Crystal record: SrBa3Ti4O12 (Amm2)

SrBa3Ti4O12 was built from SrPb3Ti4O12 (Amm2; itself a constructed crystal) by replacing Pb by Ba.

Method
VASP relaxed the cell in r2SCAN, with PBE PAW potentials (O, Ti_sv, Sr_sv, Ba_sv_GW), a 520 eV cutoff, Gaussian smearing of 0.02 eV. That geometry also served for the hybrid HSE06 (VASP). A copy was also relaxed with PBEsol (GPAW).

Computing times, on virtual CPUs of a shared Intel Xeon server
Method | k-points | One run
r2SCAN (VASP) | 3×4×4 | not given
r2SCAN (GPAW) | 3×4×4 | 11 min on 8 CPUs
PBEsol (GPAW) | 3×4×4 | 4.1 min on 6 CPUs
rSCAN (VASP) | 3×4×4 | not given
HSE06 (VASP) | 2×2×2 | not given
HSE12 (VASP) | 2×2×2 | not given
One run is the wall time to compute the 20-atom cell from scratch, at fixed geometry with those k-points, plus any analysis of its bands, orbitals and charges, which differs between methods.

Structure
data_SrBa3Ti4O12
_symmetry_space_group_name_H-M 'Amm2'
_symmetry_Int_Tables_number 38
_cell_length_a 7.928
_cell_length_b 7.932
_cell_length_c 8.078
_cell_angle_alpha 90
_cell_angle_beta 90
_cell_angle_gamma 90
loop_
_atom_site_label
_atom_site_fract_x
_atom_site_fract_y
_atom_site_fract_z
O1 0.2468 0 0.7233
O2 0.2465 0 0.2215
O3 0 0.2483 0.2208
O4 0.5 0.2502 0.2234
O5 0.2457 0.253 0.468
Ti1 0.2477 0.2506 0.238
Sr1 0 0 0.9865
Ba1 0 0 0.4804
Ba2 0.5 0 0.4804
Ba3 0.5 0 0.9811

Properties
Property | r2SCAN | HSE06 | PBEsol
Band gap (eV) | 2.24 | 3.28 | 1.82
Formation energy (eV/atom) | −3.461 | n/a | −3.195
Volume per atom (Å³) | 12.70 | n/a | 12.53
Harmonic-mean electron mass (m_e) | 0.656 | n/a | 0.578

In r2SCAN the gap is direct; the valence edge is mainly O p; the conduction edge is mainly Ti d. TASK in the program GPAW has no result, as it didn't converge within the allowed steps.

Experiment
The measured smallest direct gap is 3.58 eV (Wang et al., 2022; on samples of about this composition whose sites are disordered; on deposited layers), while r2SCAN gives 2.24 eV.

Stability
At 0 K, the machine-learned potential MACE-MPA-0+D3(BJ) finds it unstable, with imaginary vibration at the zone centre (down to 118i cm⁻¹).